Relaxed structures: GaP

One point defect at a time was put into GaP: P vacancy; P-on-Ga antisite. The perfect cell has 36 atoms. Its lattice was held, and the atoms relaxed.

A neutral P vacancy in GaP (P63mc), 36-atom cell, spin-polarized, relaxed in PBE (VASP):
{"group": "R3m", "cell": {"a": 11.64, "c": 19.182}, "sites": [["Ga", "3a", 0, 0, 0.2782], ["Ga", "3a", 0, 0, 0.6109], ["Ga", "3a", 0, 0, 0.9549], ["Ga", "9b", 0.1054, 0.2108, 0.1072], ["Ga", "9b", 0.1104, 0.2209, 0.7788], ["Ga", "9b", 0.1108, 0.2217, 0.4447], ["Ga", "18c", 0.0005, 0.3344, 0.9439], ["P", "3a", 0, 0, 0.4024], ["P", "3a", 0, 0, 0.7359], ["P", "9b", 0.1097, 0.2195, 0.9051], ["P", "9b", 0.1101, 0.2202, 0.2337], ["P", "9b", 0.1111, 0.2221, 0.569], ["P", "18c", 0.0019, 0.3344, 0.7356]]}

A neutral P-on-Ga antisite in GaP (P63mc), 36-atom cell, relaxed in PBE (VASP):
{"group": "R3m", "cell": {"a": 11.64, "c": 19.182}, "sites": [["Ga", "3a", 0, 0, 0.2774], ["Ga", "3a", 0, 0, 0.6114], ["Ga", "9b", 0.1101, 0.5551, 0.444], ["Ga", "9b", 0.1105, 0.5553, 0.778], ["Ga", "9b", 0.111, 0.2219, 0.4444], ["Ga", "18c", 0.0008, 0.3339, 0.278], ["P", "3a", 0, 0, 0.0712], ["P", "3a", 0, 0, 0.4023], ["P", "3a", 0, 0, 0.7362], ["P", "3a", 0, 0, 0.9433], ["P", "9b", 0.1074, 0.5537, 0.5683], ["P", "9b", 0.1108, 0.5554, 0.9026], ["P", "9b", 0.111, 0.222, 0.5691], ["P", "18c", 0.0003, 0.3336, 0.0692]]}
